Crystal record: FeCo2Ni2 (P4/m)

This crystal was built from FeNi4 (I4/m) by making a 1 + 1 superlattice of Ni and Co (001) planes.

The geometry is from PBEsol (VASP, 450 eV cutoff) under symmetry constraints. Single-point runs followed with r2SCAN (VASP). Values from the machine-learned potential MACE-MPA-0 follow a separate relaxation.

Computing times, on virtual CPUs of a shared AMD EPYC server
Method | k-points | One run
PBEsol (VASP) | 9×6×6 | not given
r2SCAN (VASP) | 9×6×6 | not given
TASK (VASP) | 9×6×6 | not given
MACE-MPA-0 | n/a | under 1 s on 1 CPU
PBEsol+DMFT (w2dynamics) | 10×6×6 | 9.8 min on 16 CPUs
One run is the wall time to compute the 10-atom cell from scratch, at fixed geometry with those k-points, plus any analysis of its bands, orbitals and charges, which differs between methods. DMFT's k-points and times are for primitive cells, which can have fewer atoms, and one run covers its bands and all the iterations of its loop.

Bulk FeCo2Ni2 (1 + 1 superlattice) was computed with parallel spins. At its relaxed geometry under PBEsol, the lower of two antiparallel starts ends about 65 meV per magnetic atom higher, and no other order was tried.

The crystal is tetragonal (P4/m). Its primitive cell in JSON:
{"lattice_angstrom": [[0.0, 0.0, 3.5207], [5.4691, 0.0, 0.0], [0.0, 5.4691, 0.0]], "species": ["Fe", "Fe", "Co", "Co", "Co", "Co", "Ni", "Ni", "Ni", "Ni"], "fractional": [[0.0, 0.0, 0.0], [0.5, 0.5, 0.5], [0.0, 0.799, 0.5976], [0.0, 0.201, 0.4024], [0.0, 0.4024, 0.799], [0.0, 0.5976, 0.201], [0.5, 0.3014, 0.0966], [0.5, 0.6986, 0.9034], [0.5, 0.9034, 0.3014], [0.5, 0.0966, 0.6986]]}

Method | Formation energy (eV/atom) | Spin moment per atom (μB) | Volume per atom (Å³) | Bulk modulus (GPa)
PBEsol | −0.011 | 1.41 | 10.53 | n/a
MACE-MPA-0 | −0.011 | n/a | 11.16 | 195
r2SCAN | n/a | 1.54 | n/a | n/a

It has no band gap in PBEsol, and the states at the Fermi level are mainly Co d and Ni d. Dynamical mean-field theory (PBEsol+DMFT in w2dynamics; U = 7.3 eV and J = 0.88 eV on Co d; U = 6.6 eV and J = 0.82 eV on Fe d; U = 8.5 eV and J = 0.93 eV on Ni d) describes the paramagnet at 600 K. Such results depend on U and J. The paramagnet is a bad metal, in which d electrons of Fe scatter too strongly to form quasiparticles, so it has no mass enhancement. It has unscreened d moments of up to 2.2 μB.

At 0 K, MACE-MPA-0 finds no imaginary vibration in a supercell of 80 atoms.